Crystal record: Cr3TiN (R-3m)

Cr3TiN was modelled from Cr3SnN (Pm-3m) by replacing Sn by Ti.

How was it computed?
PBE: plane-wave DFT (VASP), gave the structure
LDA: plane-wave DFT (Quantum ESPRESSO), at the PBE geometry

Computing times, on virtual CPUs of a shared server
Method | k-points | One run
PBE (VASP) | 8×8×8 | not given
LDA (Quantum ESPRESSO) | 8×8×8 | 8 min on 16 CPUs
One run is the wall time to compute the 10-atom cell from scratch, at fixed geometry with those k-points, plus any analysis of its bands, orbitals and charges, which differs between methods.

The density of states is a broadened average over interpolated bands, and can be 20% or more from the value at the Fermi level itself. Bulk Cr3TiN was computed with one antiparallel order, which can lower its symmetry. At its relaxed geometry under PBE, the parallel order ends within 15 meV per magnetic atom, so the true order is left open.

Where are the atoms?
The crystal is trigonal (R-3m). Its 10-atom cell in JSON:
{"lattice_angstrom": [[-2.6336, 3.8133, 2.7667], [-5.3964, -0.1022, 0.0], [0.0, 0.0, 5.5334]], "species": ["N", "N", "Cr", "Cr", "Cr", "Cr", "Cr", "Cr", "Ti", "Ti"], "fractional": [[0.5, 0.25, 0.75], [0.5, 0.75, 0.25], [0.0, 0.5, 0.0], [0.5, 0.0, 0.5], [0.5, 0.0, 0.0], [0.0, 0.0, 0.5], [0.5, 0.5, 0.0], [0.5, 0.5, 0.5], [0.0, 0.0, 0.0], [0.0, 0.5, 0.5]]}

What is known of its stability?
The machine-learned potential MACE-MPA-0 relaxes the crystal into a higher symmetry, or very nearly so.

What does the calculation predict?
Property | Method and value
Formation energy (eV/atom) | PBE gives −0.271
Volume per atom (Å³) | PBE gives 11.54
Density of states within 0.4 eV of E_F (states/eV per atom) | PBE gives 1.15, LDA gives 1.35

It has no band gap in PBE, and the states at the Fermi level are mainly Cr d. In ABINIT, PBE gives a density of states within 0.4 eV of E_F of 1.04 states/eV per atom.